Relaxed structures: Ga7PSb6

One point defect at a time was put into Ga7PSb6: Ga vacancy (site 1 of 7); Ga vacancy (site 6 of 7); Sb vacancy (site 1 of 6). The perfect cell has 28 atoms. Its lattice was held, and the atoms relaxed.

Ga7PSb6 (P1), relaxed in r2SCAN (VASP):
28
Lattice="0 -8.5512 0 9.2794 -2.1378 0.0046 -3.9023 -4.2756 9.6866" pbc="T T T"
Sb 7.835 -8.549 0.238
Sb 7.835 -4.273 0.238
Ga 3.414 -6.412 1.459
Ga 3.414 -2.136 1.459
Sb 1.898 -8.55 1.702
Sb 1.898 -4.274 1.702
Ga 6.915 -8.555 2.719
Ga 6.915 -4.279 2.719
Sb 5.437 -10.692 3.158
Sb 5.437 -6.417 3.158
Ga 0.988 -8.55 4.188
Ga 0.988 -4.275 4.188
Sb -0.509 -10.689 4.584
Sb -0.509 -6.413 4.584
Ga 4.57 -10.69 5.68
Ga 4.57 -6.415 5.68
Sb 3.023 -8.553 5.895
Sb 3.023 -4.277 5.895
Ga -1.676 -10.691 6.982
Ga -1.676 -6.416 6.982
P -2.923 -8.553 7.263
P -2.923 -4.277 7.263
Ga 1.88 -12.825 8.264
Ga 1.88 -8.549 8.264
Sb 0.389 -10.687 8.66
Sb 0.389 -6.412 8.66
Ga 5.421 -10.686 9.467
Ga 5.421 -6.41 9.467

Ga7PSb6 (P1), relaxed in PBEsol (VASP):
28
Lattice="0 -8.5253 0 9.2419 -2.1313 0.0053 -3.8858 -4.2626 9.6541" pbc="T T T"
Sb 7.803 -8.526 0.232
Sb 7.803 -4.263 0.232
Ga 3.402 -6.393 1.463
Ga 3.402 -2.13 1.463
Sb 1.884 -8.524 1.695
Sb 1.884 -4.262 1.695
Ga 6.896 -8.526 2.707
Ga 6.896 -4.264 2.707
Sb 5.42 -10.658 3.152
Sb 5.42 -6.395 3.152
Ga 0.983 -8.524 4.174
Ga 0.983 -4.262 4.174
Sb -0.508 -10.656 4.577
Sb -0.508 -6.393 4.577
Ga 4.557 -10.658 5.663
Ga 4.557 -6.395 5.663
Sb 3.013 -8.527 5.871
Sb 3.013 -4.264 5.871
Ga -1.678 -10.657 6.964
Ga -1.678 -6.394 6.964
P -2.904 -8.526 7.237
P -2.904 -4.263 7.237
Ga 1.868 -12.787 8.231
Ga 1.868 -8.524 8.231
Sb 0.382 -10.655 8.634
Sb 0.382 -6.393 8.634
Ga 5.402 -10.657 9.43
Ga 5.402 -6.394 9.43

A neutral Ga vacancy (site 1 of 7) in Ga7PSb6 (P1), 28-atom cell, relaxed in r2SCAN (VASP):
27
Lattice="0 -8.5512 0 9.2794 -2.1378 0.0046 -3.9023 -4.2756 9.6866" pbc="T T T"
Sb 7.997 -4.107 0.244
Sb 8.04 -8.742 0.267
Ga 3.327 -6.493 1.442
Ga 3.329 -2.046 1.439
Sb 1.612 -8.54 1.586
Sb 1.916 -4.268 1.696
Ga 6.944 -8.537 2.66
Ga 6.882 -4.265 2.656
Sb 5.397 -10.652 3.147
Sb 5.402 -6.432 3.109
Ga 0.996 -8.552 4.174
Ga 0.98 -4.265 4.189
Sb -0.551 -10.682 4.571
Sb -0.52 -6.419 4.591
Ga 4.588 -10.683 5.698
Ga 4.636 -6.41 5.687
Sb 3.023 -8.537 5.914
Sb 3.031 -4.286 5.901
Ga -1.693 -10.766 7.011
Ga -1.726 -6.349 6.977
P -2.898 -8.56 7.28
P 6.312 -6.428 7.325
Ga 1.993 -12.871 8.338
Ga 1.945 -8.529 8.353
Sb 0.439 -10.718 8.67
Sb 0.383 -6.407 8.65
Ga 5.4 -10.687 9.487

A neutral Ga vacancy (site 1 of 7) in Ga7PSb6 (P1), 28-atom cell, relaxed in PBEsol (VASP):
27
Lattice="0 -8.5253 0 9.2419 -2.1313 0.0053 -3.8858 -4.2626 9.6541" pbc="T T T"
Sb 8.077 -8.803 0.249
Sb 8.022 -4.012 0.23
Ga 3.298 -6.483 1.444
Ga 3.3 -2.023 1.438
Sb 1.531 -8.51 1.525
Sb 1.892 -4.253 1.69
Ga 6.935 -8.515 2.618
Ga 6.855 -4.243 2.615
Sb 5.376 -10.613 3.137
Sb 5.391 -6.417 3.091
Ga 0.987 -8.527 4.138
Ga 0.962 -4.249 4.183
Sb -0.567 -10.645 4.563
Sb -0.53 -6.403 4.585
Ga 4.578 -10.652 5.686
Ga 4.644 -6.395 5.672
Sb 3.013 -8.51 5.883
Sb 3.027 -4.282 5.878
Ga -1.69 -10.735 7.004
Ga -1.739 -6.316 6.965
P -2.878 -8.533 7.27
P 6.26 -6.402 7.381
Ga 2.003 -12.846 8.323
Ga 1.955 -8.502 8.333
Sb 0.382 -6.395 8.623
Sb 0.455 -10.692 8.653
Ga 5.346 -10.652 9.458

A neutral Ga vacancy (site 6 of 7) in Ga7PSb6 (P1), 28-atom cell, relaxed in r2SCAN (VASP):
27
Lattice="0 -8.5512 0 9.2794 -2.1378 0.0046 -3.9023 -4.2756 9.6866" pbc="T T T"
Sb 7.881 -4.287 0.267
Sb 7.769 -8.561 0.518
Ga 3.534 -6.481 1.516
Ga 3.485 -2.126 1.489
Sb 1.898 -8.562 1.693
Sb 1.973 -4.313 1.726
Ga 6.881 -4.28 2.739
Sb 5.59 -10.535 3.128
Sb 5.658 -6.613 3.186
Ga 0.879 -8.439 4.146
Ga 0.91 -4.334 4.184
Sb -0.869 -6.365 4.354
Sb -0.502 -10.669 4.575
Ga 4.554 -10.67 5.602
Ga 4.604 -6.411 5.626
Sb 2.966 -8.51 5.869
Sb 3.007 -4.294 5.871
Ga -1.709 -6.406 6.925
Ga -1.687 -10.685 6.977
P 6.309 -10.698 7.264
P 6.338 -6.407 7.279
Ga 1.978 -12.825 8.327
Ga 1.914 -8.551 8.288
Sb 0.394 -6.401 8.623
Sb 0.408 -10.705 8.666
Ga 5.424 -10.771 9.506
Ga 5.378 -6.33 9.466

A neutral Ga vacancy (site 6 of 7) in Ga7PSb6 (P1), 28-atom cell, relaxed in PBEsol (VASP):
27
Lattice="0 -8.5253 0 9.2419 -2.1313 0.0053 -3.8858 -4.2626 9.6541" pbc="T T T"
Sb 7.854 -4.275 0.282
Sb 7.732 -8.529 0.599
Ga 3.526 -6.463 1.516
Ga 3.488 -2.101 1.485
Sb 1.881 -8.533 1.688
Sb 1.982 -4.292 1.726
Ga 6.816 -4.262 2.736
Sb 5.613 -10.428 3.119
Sb 5.675 -6.657 3.161
Ga 0.864 -8.412 4.136
Ga 0.894 -4.336 4.166
Sb -0.928 -6.358 4.287
Sb -0.514 -10.644 4.556
Ga 4.538 -10.634 5.572
Ga 4.596 -6.394 5.588
Sb 2.951 -8.483 5.849
Sb 3 -4.286 5.838
Ga -1.71 -6.39 6.889
Ga -1.688 -10.653 6.956
P 6.281 -10.669 7.243
P 6.31 -6.388 7.256
Ga 2.002 -12.789 8.308
Ga 1.908 -8.526 8.267
Sb 0.412 -10.682 8.637
Sb 0.397 -6.376 8.587
Ga 5.344 -6.299 9.434
Ga 5.408 -10.748 9.482

A neutral Sb vacancy (site 1 of 6) in Ga7PSb6 (P1), 28-atom cell, relaxed in r2SCAN (VASP):
27
Lattice="0 -8.5512 0 9.2794 -2.1378 0.0046 -3.9023 -4.2756 9.6866" pbc="T T T"
Sb 7.736 -4.283 0.242
Ga 3.383 -6.328 1.437
Ga 3.362 -2.201 1.388
Sb 1.919 -8.527 1.713
Sb 1.799 -4.282 1.808
Ga 6.783 -8.51 2.091
Ga 6.856 -4.258 2.754
Sb 5.405 -10.642 3.106
Sb 5.404 -6.42 3.12
Ga 0.924 -8.511 4.18
Sb -0.681 -6.405 4.295
Ga 0.975 -4.32 4.381
Sb -0.521 -10.69 4.592
Ga 4.561 -10.702 5.682
Ga 4.536 -6.406 5.669
Sb 2.993 -8.55 5.878
Sb 3.037 -4.281 6.193
Ga -1.637 -6.414 6.866
Ga -1.64 -10.69 7.008
P 6.37 -6.421 7.22
P -2.917 -8.558 7.297
Ga 1.798 -8.526 8.231
Sb 0.44 -6.312 8.625
Sb 0.459 -10.746 8.691
Ga 2.262 -12.806 8.935
Ga -3.691 -4.535 9.416
Ga 5.375 -10.693 9.496

A neutral Sb vacancy (site 1 of 6) in Ga7PSb6 (P1), 28-atom cell, relaxed in PBEsol (VASP):
27
Lattice="0 -8.5253 0 9.2419 -2.1313 0.0053 -3.8858 -4.2626 9.6541" pbc="T T T"
Sb 7.696 -4.216 0.212
Ga 3.359 -6.423 1.36
Ga 3.274 -2.103 1.368
Sb 1.703 -8.469 1.591
Sb 1.869 -4.296 1.811
Ga 6.76 -8.519 2.201
Ga 6.799 -4.267 2.706
Sb 5.324 -10.624 3.109
Sb 5.341 -6.422 3.094
Ga 0.953 -8.486 4.132
Sb -0.677 -6.397 4.326
Ga 0.969 -4.304 4.37
Sb -0.532 -10.647 4.544
Ga 4.548 -6.383 5.642
Ga 4.544 -10.674 5.694
Sb 2.98 -8.519 5.874
Sb 3.016 -4.286 6.197
Ga -1.623 -6.328 6.885
Ga -1.579 -10.738 6.992
P -2.825 -8.532 7.245
P 6.307 -6.39 7.235
Ga 1.743 -8.636 8.218
Sb 0.576 -10.943 8.634
Sb 0.5 -6.339 8.615
Ga 2.589 -13.06 9.049
Ga 5.095 -6.163 9.322
Ga -3.672 -8.241 9.428
